Fe4Co3Pd (P4/mmm)

Fe4Co3Pd was derived from Fe4Co3Ni (P4/mmm; itself made from CoFe by substitution) by replacing Ni by Pd.

GPAW relaxed the cell in PBEsol, with GPAW's PBE PAW data sets, plane waves to 650 eV, Gaussian smearing of 0.1 eV. That geometry also served for LAK (VASP) and all-electron LDA (FLEUR). A copy was also relaxed with the machine-learned potential MACE-MPA-0.

Computing times, on virtual CPUs of a shared server
Method | k-points | One run
PBEsol (GPAW) | 13×13×3 | 5.4 min on 8 CPUs
LDA (FLEUR) | 13×13×3 | not given
LAK (VASP) | 13×13×3 | not given
MACE-MPA-0 | n/a | under 1 s on 1 CPU
One run is the wall time to compute the 8-atom cell from scratch, at fixed geometry with those k-points, plus any analysis of its bands, orbitals and charges, which differs between methods.

The density of states is a broadened average over interpolated bands, and can be 20% or more from the value at the Fermi level itself. The spins were started parallel, and another order may lie lower.

Property | Method and value
Formation energy (eV/atom) | PBEsol gives −0.013, MACE-MPA-0 gives −0.022
Spin moment per atom (μB) | PBEsol gives 2.06, LAK gives 2.21, LDA gives 2.01
Volume per atom (Å³) | PBEsol gives 11.66, MACE-MPA-0 gives 12.29
Bulk modulus (GPa) | MACE-MPA-0 gives 187
Density of states at E_F (states/eV per atom) | PBEsol gives 0.68, LAK gives 0.35, LDA gives 0.81

It has no band gap in PBEsol, and the states at the Fermi level are mainly Fe d and Co d.

At 0 K, MACE-MPA-0 finds no imaginary vibration in a supercell of 32 atoms.

The crystal is tetragonal (P4/mmm). Its primitive cell in extended XYZ format, in Å:
8
Lattice="2.7481 0 0 0 0 -2.7481 0 12.3475 0" pbc="T T T"
Fe 0 10.895 0
Fe 0 1.452 0
Fe 0 4.369 0
Fe 0 7.978 0
Co 1.374 0 -1.374
Co 1.374 2.872 -1.374
Co 1.374 9.476 -1.374
Pd 1.374 6.174 -1.374